Relaxed structures: Nb4N5

Biaxial strain was applied to Nb4N5 in the (100) plane. Positive strain is tensile. The atoms and the rest of the lattice relaxed, so that the only stress is the imposed one.

Nb4N5 (I4/m), -1.5% biaxial strain in the (100) plane, relaxed in PBE (Quantum ESPRESSO):
{"group": "C2/m", "cell": {"a": 9.678, "b": 4.226, "c": 6.789, "beta": 134.12}, "sites": [["N", "2b", 0, 0.5, 0], ["N", "4i", 0.0924, 0, 0.3974], ["N", "4i", 0.193, 0.5, 0.7861], ["Nb", "4i", 0.1043, 0.5, 0.3884], ["Nb", "4i", 0.2164, 0, 0.8207]]}

Nb4N5 (I4/m), -3% biaxial strain in the (100) plane, relaxed in PBE (Quantum ESPRESSO):
{"group": "C2/m", "cell": {"a": 9.612, "b": 4.162, "c": 6.686, "beta": 133.15}, "sites": [["N", "2b", 0, 0.5, 0], ["N", "4i", 0.0918, 0, 0.3951], ["N", "4i", 0.1919, 0.5, 0.7855], ["Nb", "4i", 0.1042, 0.5, 0.3884], ["Nb", "4i", 0.2172, 0, 0.8209]]}

Nb4N5 (I4/m), -4.5% biaxial strain in the (100) plane, relaxed in PBE (Quantum ESPRESSO):
{"group": "C2/m", "cell": {"a": 9.567, "b": 4.098, "c": 6.583, "beta": 132.11}, "sites": [["N", "2b", 0, 0.5, 0], ["N", "4i", 0.0908, 0, 0.3926], ["N", "4i", 0.1888, 0.5, 0.7838], ["Nb", "4i", 0.1052, 0.5, 0.3894], ["Nb", "4i", 0.2189, 0, 0.8211]]}

Nb4N5 (I4/m), -4.5% biaxial strain in the (100) plane, other dimensions held, relaxed in PBE (Quantum ESPRESSO):
{"group": "C2/m", "cell": {"a": 9.531, "b": 4.098, "c": 6.582, "beta": 133.68}, "sites": [["N", "2b", 0, 0.5, 0], ["N", "4i", 0.0895, 0, 0.3882], ["N", "4i", 0.1939, 0.5, 0.7877], ["Nb", "4i", 0.1048, 0.5, 0.3903], ["Nb", "4i", 0.2167, 0, 0.8187]]}
